Relaxed structures from a DFT study of Cr on Ta's site in Ta3N5 (Cmcm)

They can include metastable forms and reference structures, such as a clean host or a free molecule. Learned potentials proposed many of the starting structures, and made any amorphous part.

A periodic cell (CrN50Ta29, charge +1), relaxed in r2SCAN:
80
Lattice="0 -10.2616 0 0 0 10.2984 -9.6807 -5.1308 0" pbc="T T T"
Ta -3.88 -11.649 0.63
Ta -9.667 -6.48 0.631
Ta -5.794 -6.501 0.61
Ta -1.904 -6.486 0.586
Ta -7.766 -11.652 0.669
N -5.824 -12.233 0.773
N -7.739 -7.068 0.776
N -3.838 -7.091 0.817
N -0.013 -7.13 0.807
N -1.932 -1.967 0.755
N -7.771 -9.772 1.22
N -3.896 -9.793 1.223
N -5.817 -4.656 1.223
N -1.915 -4.644 1.221
N -0.035 -9.73 1.307
N -7.816 -12.725 2.57
Cr -0.138 -8.367 2.573
Ta -3.925 -8.266 2.569
Ta -7.779 -8.249 2.571
N -1.8 -7.736 2.573
N -5.815 -7.63 2.575
Ta -5.876 -3.132 2.572
Ta -1.96 -3.111 2.572
N -3.887 -2.44 2.573
N -0.013 -2.407 2.572
N -0.021 -9.729 3.829
N -7.774 -9.771 3.926
N -3.873 -9.791 3.925
N -5.812 -4.656 3.926
N -1.904 -4.646 3.924
N -3.838 -7.088 4.325
N -0.01 -7.145 4.332
N -5.825 -12.232 4.369
N -7.742 -7.069 4.372
N -1.932 -1.968 4.388
Ta -7.766 -11.651 4.485
Ta -3.879 -11.647 4.516
Ta -9.668 -6.467 4.51
Ta -5.794 -6.504 4.538
Ta -1.904 -6.492 4.555
Ta -9.67 -13.971 5.761
Ta -7.744 -8.902 5.762
Ta -3.87 -8.909 5.757
Ta -5.801 -3.757 5.759
Ta -1.914 -3.735 5.756
N -7.74 -13.408 5.892
N -9.665 -8.26 5.907
N -5.795 -8.288 5.9
N -1.933 -8.281 5.907
N -3.863 -3.161 5.909
N -9.673 -5.582 6.332
N -7.756 -10.747 6.362
N -3.878 -10.746 6.371
N -5.785 -5.611 6.369
N -1.909 -5.611 6.366
N -9.669 -13 7.721
N -5.808 -12.955 7.724
Ta -7.721 -12.259 7.725
Ta -3.853 -12.276 7.722
N -7.733 -7.806 7.722
N -3.857 -7.83 7.723
Ta -1.936 -7.155 7.719
Ta -9.649 -7.108 7.726
Ta -5.788 -7.145 7.723
N -1.913 -2.68 7.723
N -7.765 -10.745 9.077
N -3.863 -10.747 9.072
N -9.662 -5.581 9.106
N -5.786 -5.613 9.075
N -1.909 -5.61 9.072
N -9.666 -8.257 9.543
N -5.797 -8.291 9.545
N -1.933 -8.284 9.538
N -3.867 -3.161 9.538
N -7.743 -13.407 9.556
Ta -9.675 -13.973 9.696
Ta -7.743 -8.905 9.679
Ta -3.87 -8.909 9.686
Ta -5.807 -3.756 9.682
Ta -1.922 -3.734 9.681

A periodic cell (CrN50Ta29, charge -1, atomic moments summing to 1.8 μB), relaxed in r2SCAN:
80
Lattice="0 -10.2616 0 0 0 10.2984 -9.6807 -5.1308 0" pbc="T T T"
Ta -7.768 -11.649 0.65
Ta -3.873 -11.638 0.624
Ta -9.678 -6.459 0.639
Ta -5.801 -6.508 0.624
Ta -1.903 -6.522 0.652
N -5.817 -12.236 0.769
N -7.746 -7.088 0.761
N -3.866 -7.103 0.769
N 0.001 -7.103 0.771
N -1.937 -1.955 0.764
N -7.751 -9.775 1.227
N -3.871 -9.784 1.225
N -5.815 -4.654 1.224
N -1.933 -4.646 1.225
N -9.673 -14.88 1.253
N -7.798 -12.72 2.573
Cr -0.026 -8.326 2.571
Ta -7.757 -8.241 2.572
Ta -3.847 -8.245 2.572
N -5.804 -7.574 2.572
N -1.888 -7.599 2.57
Ta -5.861 -3.118 2.572
Ta -1.953 -3.109 2.572
N -3.887 -2.436 2.572
N -0.006 -2.437 2.572
N -9.678 -14.88 3.892
N -7.743 -9.775 3.921
N -3.866 -9.783 3.921
N -5.808 -4.653 3.923
N -1.934 -4.645 3.92
N -5.819 -12.234 4.373
N -7.748 -7.084 4.377
N -3.867 -7.103 4.373
N -0.005 -7.106 4.365
N -1.938 -1.957 4.379
Ta -7.773 -11.651 4.493
Ta -3.878 -11.637 4.522
Ta -5.805 -6.507 4.523
Ta -1.909 -6.516 4.502
Ta 0.001 -1.329 4.513
Ta -9.678 -14.004 5.724
Ta -7.748 -8.901 5.756
Ta -3.868 -8.894 5.761
Ta -5.806 -3.762 5.763
Ta -1.925 -3.766 5.757
N -7.738 -13.415 5.903
N -9.674 -8.283 5.908
N -5.803 -8.293 5.908
N -1.932 -8.287 5.908
N -3.866 -3.163 5.906
N -7.76 -10.745 6.364
N -3.877 -10.746 6.37
N -5.805 -5.614 6.371
N -1.921 -5.614 6.363
N 0.001 -0.467 6.36
N -5.8 -12.961 7.722
N -9.672 -12.942 7.723
Ta -7.736 -12.269 7.721
Ta -3.854 -12.281 7.723
N -7.739 -7.818 7.725
N -3.864 -7.832 7.723
Ta -9.665 -7.132 7.725
Ta -5.793 -7.15 7.724
Ta -1.913 -7.139 7.725
N -1.925 -2.688 7.72
N -7.753 -10.747 9.076
N -3.871 -10.745 9.072
N -5.798 -5.615 9.072
N -1.92 -5.616 9.076
N 0 -0.468 9.085
N -7.737 -13.419 9.54
N -9.677 -8.289 9.537
N -5.806 -8.295 9.54
N -1.934 -8.287 9.543
N -3.866 -3.165 9.54
Ta -9.679 -14 9.71
Ta -7.754 -8.9 9.685
Ta -3.873 -8.892 9.681
Ta -5.808 -3.762 9.681
Ta -1.927 -3.771 9.687

A periodic cell (CrN50Ta29, charge -3), relaxed in r2SCAN:
80
Lattice="0 -10.2616 0 0 0 10.2984 -9.6807 -5.1308 0" pbc="T T T"
Ta -3.869 -11.625 0.625
Ta -5.804 -6.494 0.633
N -9.68 -12.196 0.717
N -5.803 -12.231 0.75
Ta -7.78 -11.657 0.669
N -3.88 -7.098 0.745
Ta -1.888 -6.532 0.669
Ta -9.677 -6.417 0.655
N -7.747 -7.077 0.761
N -1.934 -1.944 0.772
N -7.751 -9.772 1.227
N -3.875 -9.77 1.228
N -5.8 -4.637 1.227
N -1.941 -4.642 1.226
N -9.66 -14.864 1.274
Ta -5.85 -13.345 2.574
N -7.751 -12.67 2.579
Cr -0.008 -8.286 2.632
Ta -7.77 -8.227 2.571
Ta -3.846 -8.219 2.574
N -1.933 -7.555 2.579
N -5.807 -7.53 2.573
Ta -1.939 -3.096 2.573
N -0.003 -2.479 2.564
N -3.876 -2.399 2.574
N -0.025 -9.773 3.837
N -7.732 -9.764 3.919
N -3.884 -9.772 3.919
N -5.816 -4.639 3.921
N -1.964 -4.639 3.917
N -5.794 -12.233 4.402
N -7.752 -7.076 4.383
N -3.891 -7.103 4.406
N -1.931 -1.953 4.384
Ta -7.772 -11.653 4.47
Ta -3.871 -11.626 4.525
N -0.001 -7.008 4.476
Ta -5.812 -6.496 4.521
Ta -1.904 -6.52 4.465
Ta 0 -1.3 4.547
Ta -0.003 -8.86 5.623
Ta -7.757 -8.91 5.758
Ta -3.876 -8.878 5.76
Ta -5.808 -3.75 5.761
Ta -1.933 -3.779 5.76
N -7.743 -13.415 5.89
N -5.816 -8.285 5.914
N -1.939 -8.294 5.893
N -3.866 -3.158 5.915
N 0 -3.188 5.92
N -7.71 -10.74 6.372
N -3.872 -10.735 6.375
N -9.66 -5.581 6.396
N -5.802 -5.604 6.375
N -1.965 -5.614 6.368
N -5.805 -12.962 7.721
N -9.68 -12.922 7.733
Ta -7.752 -12.268 7.72
Ta -3.854 -12.272 7.725
N -7.745 -7.805 7.726
N -3.873 -7.834 7.722
Ta -9.672 -7.119 7.714
Ta -5.803 -7.144 7.724
Ta -1.902 -7.137 7.719
N -1.933 -2.675 7.719
N -7.735 -10.741 9.073
N -3.879 -10.733 9.07
N -5.804 -5.604 9.072
N -1.94 -5.61 9.073
N -0.03 -0.465 9.093
N -7.737 -13.419 9.541
N -5.816 -8.287 9.536
N -1.942 -8.282 9.547
N -3.862 -3.155 9.536
N -0.001 -3.168 9.536
Ta -7.769 -8.9 9.686
Ta -3.88 -8.876 9.682
Ta -0.003 -8.867 9.746
Ta -1.924 -3.776 9.691
Ta -5.81 -3.749 9.681

A periodic cell (CrN50Ta29, charge -3, atomic moments summing to 1.9 μB), relaxed in r2SCAN:
80
Lattice="0 -10.2616 0 0 0 10.2984 -9.6807 -5.1308 0" pbc="T T T"
Ta -3.862 -11.64 0.62
Ta -9.673 -6.454 0.627
Ta -5.803 -6.501 0.617
Ta -7.763 -11.668 0.667
N -3.89 -7.115 0.741
Ta -1.909 -6.535 0.674
N -5.791 -12.238 0.757
N -7.743 -7.099 0.758
N -0.001 -7.072 0.785
N -1.925 -1.961 0.765
N -7.739 -9.782 1.229
N -3.877 -9.784 1.224
N -0.002 -9.764 1.22
N -5.804 -4.651 1.222
N -1.941 -4.649 1.227
N -7.708 -12.688 2.572
Cr -0.004 -8.253 2.571
Ta -7.756 -8.235 2.572
Ta -3.873 -8.245 2.575
N -9.676 -7.572 2.573
N -5.815 -7.538 2.573
N -1.985 -7.548 2.573
Ta -5.825 -3.111 2.572
Ta -1.936 -3.106 2.572
N -3.858 -2.417 2.571
N -7.73 -9.779 3.919
N -3.886 -9.784 3.924
N 0 -9.763 3.921
N -5.803 -4.65 3.924
N -1.955 -4.647 3.92
N -5.79 -12.239 4.387
N -7.746 -7.098 4.385
N -3.89 -7.114 4.405
N -0.001 -7.071 4.362
N -1.926 -1.96 4.376
Ta -7.763 -11.664 4.476
Ta -3.865 -11.639 4.532
Ta -9.675 -6.452 4.519
Ta -5.806 -6.5 4.525
Ta -1.91 -6.531 4.475
Ta -9.677 -14.006 5.705
Ta -7.763 -8.914 5.76
Ta -3.875 -8.886 5.766
Ta -5.806 -3.752 5.771
Ta -1.933 -3.781 5.764
N -7.742 -13.416 5.891
N -9.676 -8.298 5.906
N -5.815 -8.299 5.915
N -1.943 -8.286 5.899
N -3.859 -3.164 5.901
N -7.745 -10.753 6.367
N -3.862 -10.747 6.376
N -9.679 -5.599 6.373
N -5.808 -5.611 6.375
N -1.922 -5.619 6.367
N -5.804 -12.968 7.723
Ta -7.742 -12.281 7.721
Ta -3.853 -12.288 7.726
N -7.745 -7.824 7.725
N -3.875 -7.84 7.721
N 0 -7.807 7.718
Ta -5.812 -7.156 7.722
Ta -9.678 -7.138 7.721
Ta -1.906 -7.148 7.72
N -1.927 -2.693 7.724
N -7.746 -10.755 9.074
N -3.866 -10.746 9.068
N -9.673 -5.599 9.071
N -5.806 -5.61 9.067
N -1.934 -5.622 9.073
N -9.676 -8.304 9.537
N -5.816 -8.303 9.528
N -1.944 -8.285 9.541
N -3.858 -3.167 9.549
N -7.742 -13.414 9.551
Ta -7.762 -8.915 9.685
Ta -3.874 -8.884 9.681
Ta 0.001 -8.87 9.731
Ta -1.933 -3.786 9.679
Ta -5.811 -3.75 9.673

A periodic cell (CrN50Ta29, charge -2, atomic moments summing to 2.7 μB), relaxed in r2SCAN:
80
Lattice="0 -10.2616 0 0 0 10.2984 -9.6807 -5.1308 0" pbc="T T T"
Ta -3.863 -11.636 0.617
Ta -9.677 -6.456 0.632
Ta -5.807 -6.505 0.622
N -5.795 -12.24 0.749
Ta -7.761 -11.661 0.669
N -3.885 -7.111 0.742
Ta -1.909 -6.534 0.675
N -9.679 -12.207 0.779
N -7.745 -7.1 0.757
N -1.932 -1.962 0.76
N -7.739 -9.779 1.229
N -3.878 -9.784 1.221
N 0.001 -9.765 1.221
N -5.804 -4.652 1.22
N -1.945 -4.648 1.228
N -7.707 -12.688 2.572
Cr -0.002 -8.261 2.57
Ta -7.76 -8.238 2.571
Ta -3.872 -8.246 2.571
N -5.815 -7.54 2.572
N -1.983 -7.55 2.571
Ta -5.825 -3.113 2.571
Ta -1.942 -3.109 2.571
N -3.865 -2.416 2.571
N 0 -2.442 2.573
N -9.678 -14.895 3.924
N -7.726 -9.778 3.918
N -3.88 -9.783 3.924
N -5.8 -4.651 3.925
N -1.948 -4.647 3.919
N -5.795 -12.242 4.393
N -7.747 -7.099 4.385
N -3.888 -7.113 4.399
N 0 -7.075 4.363
N -1.933 -1.962 4.382
Ta -7.763 -11.661 4.478
Ta -3.865 -11.633 4.53
Ta -5.81 -6.502 4.527
Ta -1.912 -6.531 4.474
Ta 0.001 -1.324 4.519
Ta 0 -8.882 5.708
Ta -7.753 -8.91 5.756
Ta -3.872 -8.887 5.763
Ta -5.808 -3.759 5.764
Ta -1.927 -3.782 5.758
N -7.738 -13.417 5.899
N -9.678 -8.3 5.916
N -5.811 -8.299 5.917
N -1.936 -8.285 5.9
N -3.863 -3.167 5.914
N -7.753 -10.75 6.363
N -3.865 -10.744 6.375
N -5.814 -5.613 6.375
N -1.932 -5.619 6.364
N -0.001 -0.471 6.373
N -5.804 -12.962 7.722
N -9.676 -12.931 7.722
Ta -7.746 -12.27 7.723
Ta -3.851 -12.282 7.724
N -7.743 -7.821 7.723
N -3.868 -7.833 7.722
Ta -5.803 -7.153 7.725
Ta -9.668 -7.14 7.724
Ta -1.907 -7.14 7.724
N -1.931 -2.689 7.722
N -7.741 -10.751 9.078
N -3.864 -10.743 9.068
N -9.677 -5.602 9.073
N -5.81 -5.613 9.069
N -1.93 -5.62 9.077
N -7.739 -13.418 9.545
N -5.813 -8.301 9.531
N -1.937 -8.285 9.545
N -3.863 -3.169 9.533
N 0.001 -3.174 9.529
Ta -7.758 -8.91 9.685
Ta -3.876 -8.885 9.678
Ta -0.002 -8.88 9.731
Ta -5.811 -3.757 9.678
Ta -1.929 -3.784 9.685

A periodic cell (CrN50Ta29, atomic moments summing to 1 μB), relaxed in r2SCAN:
80
Lattice="0 -10.2616 0 0 0 10.2984 -9.6807 -5.1308 0" pbc="T T T"
Ta -3.876 -11.648 0.625
Ta -9.667 -6.454 0.634
Ta -5.799 -6.493 0.605
Ta -1.906 -6.484 0.577
Ta -7.771 -11.662 0.68
N -1.931 -1.971 0.749
N -5.814 -12.238 0.755
N -7.742 -7.065 0.776
N -3.846 -7.09 0.809
N -0.019 -7.115 0.806
N -7.764 -9.775 1.221
N -3.907 -9.791 1.219
N -5.809 -4.652 1.222
N -1.923 -4.647 1.223
N -0.048 -9.734 1.266
N -7.762 -12.697 2.571
Ta -3.94 -8.266 2.568
Cr -0.209 -8.349 2.552
Ta -7.78 -8.248 2.57
N -1.857 -7.761 2.572
N -5.825 -7.617 2.572
Ta -5.857 -3.119 2.571
Ta -1.953 -3.111 2.57
N -3.878 -2.417 2.57
N -0.018 -2.423 2.57
N -7.756 -9.773 3.922
N -3.887 -9.791 3.925
N -0.012 -9.73 3.866
N -5.808 -4.653 3.923
N -1.931 -4.647 3.921
N -3.85 -7.093 4.334
N -0.022 -7.104 4.348
N -5.815 -12.239 4.382
N -7.743 -7.071 4.366
N -1.932 -1.971 4.39
Ta -7.777 -11.661 4.467
Ta -3.879 -11.647 4.52
Ta -9.67 -6.452 4.498
Ta -5.801 -6.495 4.536
Ta -1.911 -6.484 4.572
Ta -9.676 -13.984 5.728
Ta -7.742 -8.91 5.755
Ta -3.872 -8.905 5.755
Ta -5.809 -3.749 5.759
Ta -1.915 -3.729 5.757
N -7.742 -13.405 5.894
N -9.663 -8.267 5.904
N -5.799 -8.292 5.902
N -1.938 -8.286 5.916
N -3.864 -3.159 5.911
N -9.679 -5.585 6.34
N -7.757 -10.747 6.361
N -3.872 -10.744 6.373
N -5.794 -5.611 6.368
N -1.912 -5.605 6.372
N -9.672 -12.96 7.724
N -5.806 -12.957 7.723
Ta -7.736 -12.256 7.721
Ta -3.855 -12.277 7.721
N -7.732 -7.81 7.72
N -3.865 -7.826 7.723
Ta -1.926 -7.158 7.723
Ta -9.644 -7.117 7.715
Ta -5.79 -7.145 7.72
N -1.915 -2.689 7.719
N -7.764 -10.747 9.079
N -3.862 -10.745 9.067
N -9.658 -5.586 9.088
N -5.793 -5.611 9.072
N -1.907 -5.608 9.072
N -9.666 -8.267 9.535
N -5.802 -8.291 9.545
N -1.94 -8.287 9.531
N -3.863 -3.16 9.533
N -7.743 -13.406 9.555
Ta -9.678 -13.986 9.688
Ta -7.749 -8.91 9.682
Ta -3.877 -8.905 9.682
Ta -5.81 -3.747 9.677
Ta -1.917 -3.731 9.68

A periodic cell (CrN50Ta29, charge +1), relaxed in r2SCAN:
80
Lattice="0 -10.2616 0 0 0 10.2984 -9.6807 -5.1308 0" pbc="T T T"
Ta -7.714 -11.631 0.608
Ta -3.865 -11.63 0.604
Ta -9.678 -6.476 0.643
Ta -5.809 -6.5 0.604
Ta -1.961 -6.497 0.608
N -5.796 -12.236 0.759
N -7.753 -7.105 0.767
N -3.884 -7.107 0.756
N -0.002 -7.083 0.753
N -1.927 -1.972 0.768
N -7.724 -9.774 1.226
N -3.856 -9.784 1.216
N -5.822 -4.653 1.214
N -1.963 -4.642 1.224
N 0.001 -9.771 1.269
Ta -0.009 -8.167 2.523
N -7.735 -12.692 2.556
Ta -3.873 -8.261 2.58
Ta -7.719 -8.249 2.575
N -5.802 -7.579 2.582
N -1.95 -7.559 2.557
Ta -5.827 -3.13 2.577
Ta -1.981 -3.12 2.578
N -3.883 -2.449 2.583
N -0.002 -2.379 2.616
N -7.754 -9.767 3.934
N -3.872 -9.796 3.921
N -5.813 -4.667 3.92
N -1.92 -4.634 3.935
N -9.674 -14.841 4.04
N 0.001 -7.054 4.301
N -5.841 -12.262 4.412
N -7.738 -7.084 4.396
N -3.845 -7.128 4.411
N -1.948 -1.943 4.395
Ta -7.786 -11.632 4.532
Ta -3.904 -11.641 4.536
Ta -5.775 -6.513 4.533
Ta -1.889 -6.506 4.532
Ta 0 -1.425 4.459
Cr -9.67 -14.202 5.675
Ta -7.733 -8.88 5.77
Ta -3.813 -8.905 5.775
Ta -5.861 -3.778 5.77
Ta -1.945 -3.751 5.773
N -7.878 -13.494 5.892
N -1.8 -8.355 5.883
N -5.794 -8.324 5.91
N -9.678 -8.153 5.907
N -3.883 -3.198 5.911
N -3.867 -10.759 6.37
N -7.789 -10.748 6.369
N -5.818 -5.63 6.37
N -1.895 -5.616 6.37
N -9.675 -5.419 6.423
N -5.84 -12.98 7.683
Ta -7.786 -12.289 7.706
Ta -3.882 -12.297 7.714
N -7.74 -7.812 7.723
N -3.834 -7.849 7.685
Ta -5.775 -7.168 7.712
Ta -1.869 -7.16 7.704
N -1.935 -2.678 7.721
N -9.675 -12.942 7.801
Ta -9.668 -7.159 7.812
N -3.876 -10.755 9.066
N -7.739 -10.744 9.069
N -9.68 -5.603 9.083
N -5.803 -5.624 9.066
N -1.934 -5.612 9.067
N -9.679 -8.29 9.519
N -5.798 -8.301 9.522
N -1.939 -8.287 9.549
N -3.881 -3.169 9.522
N -7.739 -13.413 9.553
Ta -7.727 -8.901 9.679
Ta -3.864 -8.9 9.672
Ta -0.004 -8.856 9.667
Ta -5.821 -3.769 9.669
Ta -1.958 -3.77 9.677

A periodic cell (CrN50Ta29, charge -1, atomic moments summing to 1.8 μB), relaxed in r2SCAN:
80
Lattice="0 -10.2616 0 0 0 10.2984 -9.6807 -5.1308 0" pbc="T T T"
Ta -7.738 -11.625 0.607
Ta -3.868 -11.633 0.609
Ta -5.807 -6.503 0.611
Ta -1.935 -6.497 0.61
Ta 0.001 -1.36 0.634
N -5.805 -12.232 0.758
N -7.746 -7.096 0.762
N -3.877 -7.103 0.757
N -0.001 -7.086 0.75
N -1.938 -1.967 0.762
N -7.75 -9.774 1.223
N -3.876 -9.782 1.222
N -5.809 -4.65 1.222
N -1.938 -4.644 1.221
N -0.004 -9.776 1.256
N -7.745 -12.69 2.569
Ta -7.768 -8.246 2.577
Ta -3.886 -8.249 2.576
Ta -0.014 -8.225 2.576
N -5.813 -7.571 2.576
N -1.947 -7.56 2.568
Ta -5.824 -3.115 2.578
Ta -1.942 -3.114 2.58
N -3.878 -2.438 2.578
N -0.006 -2.437 2.576
N -7.75 -9.785 3.931
N -3.86 -9.788 3.92
N -5.822 -4.657 3.919
N -1.935 -4.653 3.929
N -9.678 -14.866 3.966
N -5.819 -12.248 4.399
N -7.748 -7.092 4.392
N -3.866 -7.115 4.398
N -0.003 -7.093 4.372
N -1.936 -1.962 4.393
Ta -7.765 -11.655 4.546
Ta -3.872 -11.639 4.531
Ta -5.806 -6.505 4.532
Ta -1.917 -6.52 4.546
Ta -9.676 -6.466 4.587
Cr -0.007 -8.911 5.659
Ta -7.736 -8.899 5.762
Ta -3.82 -8.893 5.772
Ta -5.859 -3.761 5.774
Ta -1.938 -3.766 5.763
N -7.815 -13.446 5.907
N -9.675 -8.288 5.91
N -5.789 -8.316 5.909
N -1.857 -8.317 5.905
N -3.881 -3.182 5.906
N -3.859 -10.752 6.37
N -7.742 -10.75 6.381
N -9.673 -5.56 6.366
N -5.82 -5.622 6.37
N -1.93 -5.619 6.38
N -5.814 -12.982 7.705
Ta -7.768 -12.305 7.702
Ta -3.863 -12.293 7.71
N -3.853 -7.85 7.709
N -7.739 -7.808 7.718
Ta -5.791 -7.162 7.713
Ta -1.881 -7.173 7.705
Ta -9.666 -7.085 7.692
N -1.926 -2.676 7.714
N -9.672 -12.94 7.788
N -7.747 -10.744 9.068
N -3.88 -10.75 9.066
N -9.675 -5.6 9.092
N -5.794 -5.618 9.066
N -1.927 -5.615 9.068
N -9.678 -8.279 9.529
N -5.809 -8.294 9.53
N -1.941 -8.297 9.549
N -3.866 -3.164 9.528
N -7.731 -13.425 9.551
Ta -7.76 -8.892 9.668
Ta -3.874 -8.895 9.672
Ta 0 -8.878 9.673
Ta -5.809 -3.765 9.675
Ta -1.926 -3.764 9.669

A periodic cell (CrN50Ta29, charge -3), relaxed in r2SCAN:
80
Lattice="0 -10.2616 0 0 0 10.2984 -9.6807 -5.1308 0" pbc="T T T"
Ta -7.736 -11.634 0.603
Ta -3.859 -11.642 0.613
Ta -5.806 -6.518 0.617
Ta -1.929 -6.507 0.607
N -9.677 -12.211 0.748
Ta -9.676 -6.481 0.655
N -5.797 -12.243 0.765
N -7.745 -7.103 0.767
N -3.88 -7.114 0.759
N -1.938 -1.975 0.77
N -9.656 -14.901 1.232
N -7.736 -9.785 1.23
N -3.881 -9.791 1.228
N -5.802 -4.661 1.231
N -1.941 -4.657 1.228
N -7.726 -12.693 2.573
Ta -7.783 -8.26 2.593
Ta -3.889 -8.255 2.588
Ta -0.013 -8.213 2.608
N -5.811 -7.568 2.579
N -1.954 -7.568 2.564
Ta -5.813 -3.119 2.591
Ta -1.92 -3.129 2.602
N -0.004 -2.501 2.56
N -3.87 -2.432 2.584
N -0.043 -9.767 3.833
N -7.724 -9.792 3.937
N -3.869 -9.798 3.919
N -5.818 -4.668 3.921
N -1.974 -4.668 3.935
N -9.68 -12.146 4.341
N -5.806 -12.263 4.406
N -7.757 -7.076 4.403
N -3.872 -7.125 4.401
N -1.924 -1.962 4.407
Ta -3.861 -11.645 4.529
Ta -5.811 -6.511 4.536
Ta -7.763 -11.676 4.56
Ta -1.915 -6.545 4.565
Ta -9.671 -6.4 4.68
Cr -0.006 -8.947 5.497
Ta -7.744 -8.908 5.761
Ta -3.809 -8.899 5.789
Ta -5.871 -3.766 5.792
Ta -1.938 -3.775 5.765
N -7.822 -13.473 5.89
N -9.677 -8.356 5.91
N -1.859 -8.352 5.897
N -5.795 -8.316 5.915
N -3.881 -3.187 5.905
N -7.718 -10.76 6.39
N -3.861 -10.761 6.375
N -5.81 -5.628 6.38
N -1.932 -5.633 6.39
N -9.666 -5.533 6.449
N -5.816 -12.997 7.711
Ta -7.782 -12.323 7.683
Ta -3.865 -12.305 7.709
N -3.864 -7.879 7.715
N -7.736 -7.823 7.732
Ta -5.802 -7.175 7.713
Ta -1.867 -7.197 7.686
Ta -9.674 -7.064 7.661
N -1.938 -2.688 7.719
N -9.674 -12.896 7.833
N -7.734 -10.756 9.07
N -3.878 -10.756 9.07
N -5.792 -5.625 9.073
N -1.951 -5.629 9.069
N -0.015 -0.489 9.115
N -5.813 -8.297 9.54
N -3.866 -3.168 9.534
N -0.002 -3.183 9.548
N -7.724 -13.439 9.559
N -1.947 -8.313 9.558
Ta -7.776 -8.899 9.668
Ta -3.879 -8.899 9.675
Ta -0.002 -8.896 9.664
Ta -5.808 -3.774 9.687
Ta -1.915 -3.775 9.671

A periodic cell (CrN50Ta29, charge -3, atomic moments summing to 1.9 μB), relaxed in r2SCAN:
80
Lattice="0 -10.2616 0 0 0 10.2984 -9.6807 -5.1308 0" pbc="T T T"
Ta -7.747 -11.64 0.606
Ta -3.865 -11.643 0.617
Ta -9.675 -6.493 0.628
Ta -5.799 -6.501 0.612
Ta -1.917 -6.504 0.619
N -3.88 -7.109 0.746
N 0 -7.098 0.74
N -5.8 -12.237 0.759
N -7.741 -7.095 0.763
N -1.931 -1.963 0.768
N -9.676 -14.9 1.233
N -7.759 -9.786 1.224
N -3.874 -9.784 1.224
N -1.93 -4.652 1.224
N -5.808 -4.648 1.225
N -7.741 -12.681 2.581
Ta -7.768 -8.25 2.573
Ta -3.879 -8.243 2.573
Ta -0.011 -8.249 2.619
N -9.678 -7.586 2.556
N -5.815 -7.566 2.573
N -1.946 -7.556 2.577
Ta -5.818 -3.1 2.575
Ta -1.925 -3.115 2.585
N -3.861 -2.435 2.575
N -7.752 -9.788 3.929
N -3.884 -9.786 3.913
N -0.006 -9.738 3.923
N -5.811 -4.652 3.914
N -1.944 -4.657 3.929
N -5.791 -12.24 4.387
N -7.756 -7.084 4.383
N -3.889 -7.11 4.39
N -0.005 -7.085 4.421
N -1.919 -1.956 4.383
Ta -7.755 -11.676 4.542
Ta -3.857 -11.638 4.534
Ta -5.816 -6.499 4.525
Ta -1.924 -6.538 4.555
Ta -9.672 -6.4 4.602
Cr -0.004 -8.814 5.746
Ta -7.758 -8.908 5.751
Ta -3.859 -8.891 5.763
Ta -5.826 -3.759 5.771
Ta -1.931 -3.771 5.754
N -7.73 -13.424 5.895
N -9.674 -8.316 5.913
N -5.819 -8.289 5.909
N -1.962 -8.293 5.907
N -3.857 -3.163 5.902
N -3.865 -10.752 6.372
N -7.717 -10.75 6.386
N -9.67 -5.591 6.391
N -5.802 -5.617 6.372
N -1.942 -5.617 6.385
N -5.793 -12.98 7.715
Ta -7.751 -12.321 7.679
Ta -3.851 -12.291 7.717
N -3.889 -7.856 7.723
N -7.744 -7.828 7.734
N 0 -7.811 7.736
Ta -5.811 -7.16 7.715
Ta -1.903 -7.191 7.688
Ta -9.673 -7.091 7.678
N -1.925 -2.69 7.723
N -7.74 -10.753 9.067
N -3.877 -10.751 9.07
N -5.796 -5.613 9.069
N -1.938 -5.621 9.067
N -0.001 -0.476 9.091
N -7.736 -13.432 9.528
N -9.679 -8.29 9.546
N -5.816 -8.296 9.538
N -1.947 -8.303 9.526
N -3.859 -3.163 9.54
Ta -9.677 -14.01 9.668
Ta -7.771 -8.9 9.662
Ta -3.88 -8.89 9.674
Ta -5.807 -3.753 9.675
Ta -1.928 -3.773 9.664
